Relaxed structures: Au2Ga2Sn

In Au2Ga2Sn, every Au atom was replaced by Ni, Cu or Zn. Each began in the structure of Au2Ga2Sn, and the atoms and the lattice relaxed within its symmetry.

Au2Ga2Sn (P-3m1), relaxed in PBEsol (our DFT code):
{"group": "P-3m1", "cell": {"a": 4.278, "c": 6.487}, "sites": [["Au", "2d", "1/3", "2/3", 0.2327], ["Ga", "2d", "1/3", "2/3", 0.642], ["Sn", "1a", 0, 0, 0]]}

Au2Ga2Sn (P-3m1), relaxed in LDA (VASP):
{"group": "P-3m1", "cell": {"a": 4.229, "c": 6.466}, "sites": [["Au", "2d", "1/3", "2/3", 0.2331], ["Ga", "2d", "1/3", "2/3", 0.6396], ["Sn", "1a", 0, 0, 0]]}

Au2Ga2Sn (P-3m1), relaxed in SCAN+rVV10 (VASP):
{"group": "P-3m1", "cell": {"a": 4.183, "c": 6.611}, "sites": [["Au", "2d", "1/3", "2/3", 0.2357], ["Ga", "2d", "1/3", "2/3", 0.6323], ["Sn", "1a", 0, 0, 0]]}

Au2Ga2Sn (P-3m1), relaxed in r2SCAN+rVV10 (our DFT code):
{"group": "P-3m1", "cell": {"a": 4.252, "c": 6.571}, "sites": [["Au", "2d", "1/3", "2/3", 0.2347], ["Ga", "2d", "1/3", "2/3", 0.6375], ["Sn", "1a", 0, 0, 0]]}

Au2Ga2Sn (P-3m1), relaxed in HSE06 (our DFT code):
{"group": "P-3m1", "cell": {"a": 4.365, "c": 6.414}, "sites": [["Au", "2d", "1/3", "2/3", 0.2335], ["Ga", "2d", "1/3", "2/3", 0.6505], ["Sn", "1a", 0, 0, 0]]}

Ni2Ga2Sn (P-3m1), relaxed in PBEsol (our DFT code):
{"group": "P-3m1", "cell": {"a": 4.232, "c": 4.867}, "sites": [["Ga", "2d", "1/3", "2/3", 0.6335], ["Ni", "2d", "1/3", "2/3", 0.1455], ["Sn", "1a", 0, 0, 0]]}

Ni2Ga2Sn (P-3m1), relaxed in LDA (VASP):
{"group": "P-3m1", "cell": {"a": 4.19, "c": 4.821}, "sites": [["Ga", "2d", "1/3", "2/3", 0.6336], ["Ni", "2d", "1/3", "2/3", 0.1461], ["Sn", "1a", 0, 0, 0]]}

Ni2Ga2Sn (P-3m1), relaxed in SCAN+rVV10 (VASP):
{"group": "P-3m1", "cell": {"a": 4.203, "c": 4.849}, "sites": [["Ga", "2d", "1/3", "2/3", 0.6342], ["Ni", "2d", "1/3", "2/3", 0.1488], ["Sn", "1a", 0, 0, 0]]}

Ni2Ga2Sn (P-3m1), relaxed in r2SCAN+rVV10 (our DFT code):
{"group": "P-3m1", "cell": {"a": 4.212, "c": 4.877}, "sites": [["Ga", "2d", "1/3", "2/3", 0.6348], ["Ni", "2d", "1/3", "2/3", 0.1487], ["Sn", "1a", 0, 0, 0]]}

Ni2Ga2Sn (P-3m1), relaxed in HSE06 (our DFT code):
{"group": "P-3m1", "cell": {"a": 4.261, "c": 4.836}, "sites": [["Ga", "2d", "1/3", "2/3", 0.6348], ["Ni", "2d", "1/3", "2/3", 0.1441], ["Sn", "1a", 0, 0, 0]]}

Cu2Ga2Sn (P-3m1), unstable to distortion according to a learned potential, relaxed in PBEsol (our DFT code):
{"group": "P-3m1", "cell": {"a": 4.133, "c": 5.8}, "sites": [["Cu", "2d", "1/3", "2/3", 0.214], ["Ga", "2d", "1/3", "2/3", 0.6418], ["Sn", "1a", 0, 0, 0]]}

Cu2Ga2Sn (P-3m1), unstable to distortion according to a learned potential, relaxed in LDA (VASP):
{"group": "P-3m1", "cell": {"a": 4.081, "c": 5.777}, "sites": [["Cu", "2d", "1/3", "2/3", 0.2176], ["Ga", "2d", "1/3", "2/3", 0.6414], ["Sn", "1a", 0, 0, 0]]}

Cu2Ga2Sn (P-3m1), unstable to distortion according to a learned potential, relaxed in r2SCAN+rVV10 (our DFT code):
{"group": "P-3m1", "cell": {"a": 4.125, "c": 5.818}, "sites": [["Cu", "2d", "1/3", "2/3", 0.2169], ["Ga", "2d", "1/3", "2/3", 0.6412], ["Sn", "1a", 0, 0, 0]]}

Zn2Ga2Sn (P-3m1), unstable to distortion according to a learned potential, relaxed in PBEsol (our DFT code):
{"group": "P-3m1", "cell": {"a": 4.204, "c": 6.415}, "sites": [["Ga", "2d", "1/3", "2/3", 0.632], ["Sn", "1a", 0, 0, 0], ["Zn", "2d", "1/3", "2/3", 0.2259]]}

Zn2Ga2Sn (P-3m1), unstable to distortion according to a learned potential, relaxed in LDA (VASP):
{"group": "P-3m1", "cell": {"a": 4.086, "c": 6.532}, "sites": [["Ga", "2d", "1/3", "2/3", 0.6202], ["Sn", "1a", 0, 0, 0], ["Zn", "2d", "1/3", "2/3", 0.2268]]}

Zn2Ga2Sn (P-3m1), unstable to distortion according to a learned potential, relaxed in r2SCAN+rVV10 (our DFT code):
{"group": "P-3m1", "cell": {"a": 4.089, "c": 6.713}, "sites": [["Ga", "2d", "1/3", "2/3", 0.6093], ["Sn", "1a", 0, 0, 0], ["Zn", "2d", "1/3", "2/3", 0.2255]]}

Zn2Ga2Sn (P-3m1), unstable to distortion according to a learned potential, relaxed in HSE06 (our DFT code) (doubtful: it relaxed to a cell whose proportions differ from the given one's by over 8%):
{"group": "P-3m1", "cell": {"a": 4.288, "c": 6.432}, "sites": [["Ga", "2d", "1/3", "2/3", 0.629], ["Sn", "1a", 0, 0, 0], ["Zn", "2d", "1/3", "2/3", 0.2202]]}

Zn2Ga2Sn (P-3m1), held on the lattice of Au2Ga2Sn, relaxed in r2SCAN (our DFT code):
{"group": "P-3m1", "cell": {"a": 4.282, "c": 6.598}, "sites": [["Ga", "2d", "1/3", "2/3", 0.6315], ["Sn", "1a", 0, 0, 0], ["Zn", "2d", "1/3", "2/3", 0.231]]}

Zn2Ga2Sn (P-3m1), held on the lattice of Au2Ga2Sn, relaxed in PBEsol (our DFT code):
{"group": "P-3m1", "cell": {"a": 4.278, "c": 6.487}, "sites": [["Ga", "2d", "1/3", "2/3", 0.6359], ["Sn", "1a", 0, 0, 0], ["Zn", "2d", "1/3", "2/3", 0.2284]]}

Zn2Ga2Sn (P-3m1), held on the lattice of Au2Ga2Sn, relaxed in LDA (VASP):
{"group": "P-3m1", "cell": {"a": 4.229, "c": 6.467}, "sites": [["Ga", "2d", "1/3", "2/3", 0.6353], ["Sn", "1a", 0, 0, 0], ["Zn", "2d", "1/3", "2/3", 0.2321]]}

Zn2Ga2Sn (P-3m1), held on the lattice of Au2Ga2Sn, relaxed in r2SCAN+rVV10 (our DFT code):
{"group": "P-3m1", "cell": {"a": 4.251, "c": 6.572}, "sites": [["Ga", "2d", "1/3", "2/3", 0.6293], ["Sn", "1a", 0, 0, 0], ["Zn", "2d", "1/3", "2/3", 0.2295]]}

Zn2Ga2Sn (P-3m1), held on the lattice of Au2Ga2Sn, relaxed in HSE06 (our DFT code):
{"group": "P-3m1", "cell": {"a": 4.365, "c": 6.415}, "sites": [["Ga", "2d", "1/3", "2/3", 0.6336], ["Sn", "1a", 0, 0, 0], ["Zn", "2d", "1/3", "2/3", 0.2199]]}
